Relaxed structures: PbS3

Hydrostatic pressure was applied to PbS3. The atoms and the lattice relaxed at each pressure.

PbS3 (P21/m), unstable to distortion according to a learned potential, relaxed in r2SCAN+rVV10 (VASP):
{"group": "P2_1/m", "cell": {"a": 5.626, "b": 4.012, "c": 9.355, "beta": 105.29}, "sites": [["Pb", "2e", 0.1979, 0.75, 0.3607], ["S", "2e", 0.2762, 0.25, 0.5588], ["S", "2e", 0.3066, 0.25, 0.0573], ["S", "2e", 0.3484, 0.75, 0.8615]]}

PbS3 (P21/m), unstable to distortion according to a learned potential, relaxed in rev-vdW-DF2 (VASP):
{"group": "P2_1/m", "cell": {"a": 5.627, "b": 4.07, "c": 9.137, "beta": 104.76}, "sites": [["Pb", "2e", 0.1999, 0.75, 0.3562], ["S", "2e", 0.2748, 0.25, 0.5594], ["S", "2e", 0.3034, 0.25, 0.0577], ["S", "2e", 0.3495, 0.75, 0.857]]}

PbS3 (P21/m), at 1.5 GPa, relaxed in r2SCAN+rVV10 (VASP):
{"group": "P2_1/m", "cell": {"a": 5.507, "b": 4.023, "c": 8.961, "beta": 106.18}, "sites": [["Pb", "2e", 0.1931, 0.75, 0.3498], ["S", "2e", 0.275, 0.25, 0.5563], ["S", "2e", 0.3002, 0.25, 0.0556], ["S", "2e", 0.3459, 0.75, 0.8542]]}

PbS3 (P21/m), at 1.5 GPa, relaxed in rev-vdW-DF2 (VASP):
{"group": "P2_1/m", "cell": {"a": 5.502, "b": 4.081, "c": 8.766, "beta": 106.01}, "sites": [["Pb", "2e", 0.1935, 0.75, 0.3446], ["S", "2e", 0.274, 0.25, 0.5563], ["S", "2e", 0.2964, 0.25, 0.0547], ["S", "2e", 0.3466, 0.75, 0.8491]]}

PbS3 (P21/m), at 3 GPa, relaxed in r2SCAN+rVV10 (VASP):
{"group": "P2_1/m", "cell": {"a": 5.419, "b": 4.037, "c": 8.688, "beta": 106.49}, "sites": [["Pb", "2e", 0.1902, 0.75, 0.3426], ["S", "2e", 0.2739, 0.25, 0.5543], ["S", "2e", 0.2962, 0.25, 0.0549], ["S", "2e", 0.3437, 0.75, 0.8497]]}

PbS3 (P21/m), at 3 GPa, relaxed in rev-vdW-DF2 (VASP):
{"group": "P2_1/m", "cell": {"a": 5.411, "b": 4.101, "c": 8.491, "beta": 106.44}, "sites": [["Pb", "2e", 0.1909, 0.75, 0.337], ["S", "2e", 0.2724, 0.25, 0.5541], ["S", "2e", 0.2921, 0.25, 0.0534], ["S", "2e", 0.3442, 0.75, 0.844]]}

PbS3 (P21/m), at 6 GPa, relaxed in r2SCAN+rVV10 (VASP):
{"group": "P2_1/m", "cell": {"a": 5.275, "b": 4.103, "c": 8.212, "beta": 106.61}, "sites": [["Pb", "2e", 0.1885, 0.75, 0.3314], ["S", "2e", 0.2702, 0.25, 0.55], ["S", "2e", 0.2908, 0.25, 0.0542], ["S", "2e", 0.3391, 0.75, 0.8427]]}

PbS3 (P21/m), at 6 GPa, relaxed in rev-vdW-DF2 (VASP):
{"group": "P2_1/m", "cell": {"a": 5.271, "b": 4.141, "c": 8.095, "beta": 106.69}, "sites": [["Pb", "2e", 0.1884, 0.75, 0.3269], ["S", "2e", 0.2695, 0.25, 0.5503], ["S", "2e", 0.2875, 0.25, 0.0527], ["S", "2e", 0.3387, 0.75, 0.8376]]}
